Crystal record: Ba2Ga2O5 (Imma)

Ba2Ga2O5 was built from Ba2In2O5 (Ima2) by replacing In by Ga.

Method
The geometry is from PBEsol (our DFT code, 420 eV cutoff) under symmetry constraints. Single-point runs followed with the hybrid HSEsol+SOC (our DFT code). Values from the hybrid HSE06 (our DFT code) follow a separate relaxation.

Computing times, on virtual CPUs of a shared AMD EPYC server
Method | k-points | One run
PBEsol (our DFT code) | 6×6×6 | 76 s on 1 CPU
TASK (VASP) | 6×6×6 | not given
r2SCAN (our DFT code) | 6×6×6 | 60 s on 1 CPU
HSEsol+SOC (our DFT code) | 3×3×3 | 3.6 min on 6 CPUs
HSE06 (our DFT code) | 6×6×6 | 48 s on 12 CPUs
One run is the wall time to compute the 18-atom cell from scratch, at fixed geometry with those k-points, plus any analysis of its bands, orbitals and charges, which differs between methods.

An atom moved by 1.0 Å as the cell relaxed, so its bonds may not be those that it was built with. A machine-learned potential finds that this structure, once disturbed, distorts and gains at least 57 meV per atom. HSEsol is HSE06's screened hybrid on PBEsol in place of PBE.

Properties
Method | Band gap (eV) | Formation energy (eV/atom) | Volume per atom (Å³) | Harmonic-mean electron mass (m_e)
PBEsol | 1.30 | −2.318 | 14.24 | n/a
HSE06 | 2.86 | −2.296 | 14.40 | 0.256
HSEsol+SOC | 2.78 | n/a | n/a | n/a

In PBEsol the gap is direct; the valence edge is mainly O p; the conduction edge is mainly Ga s and O s.

Stability
At 0 K, PBEsol finds it unstable, with imaginary vibration at the zone centre (down to 152i cm⁻¹).

Structure
The crystal is orthorhombic (Imma). Its primitive cell in extended XYZ format, in Å:
18
Lattice="0 0 5.7446 0 5.8492 0 -7.6278 2.9246 2.8723" pbc="T T T"
O -3.814 1.462 4.363
O -3.814 1.462 1.49
O -7.508 7.312 4.363
O -0.119 1.462 1.49
O -0.119 1.462 4.363
O -7.508 7.312 7.235
O -5.513 3.288 5.799
O -2.115 5.486 2.926
O -2.115 3.288 5.799
O -5.513 5.486 2.926
Ga 0 0 2.926
Ga 0 2.925 0.054
Ga -3.814 6.172 2.926
Ga -3.814 2.601 5.799
Ba -5.837 2.923 2.926
Ba -1.79 5.851 5.799
Ba -1.79 2.923 2.926
Ba -5.837 5.851 5.799